Relaxed structures: Ga2PAs

In Ga2PAs, every P atom was replaced by N or Sb. Each began in the structure of Ga2PAs, and the atoms and the lattice relaxed within its symmetry.

Ga2NAs (P-4m2), relaxed in LDA (Quantum ESPRESSO):
{"group": "P-4m2", "cell": {"a": 3.56, "c": 5.026}, "sites": [["As", "1c", 0.5, 0.5, 0.5], ["Ga", "2g", 0, 0.5, 0.1962], ["N", "1a", 0, 0, 0]]}
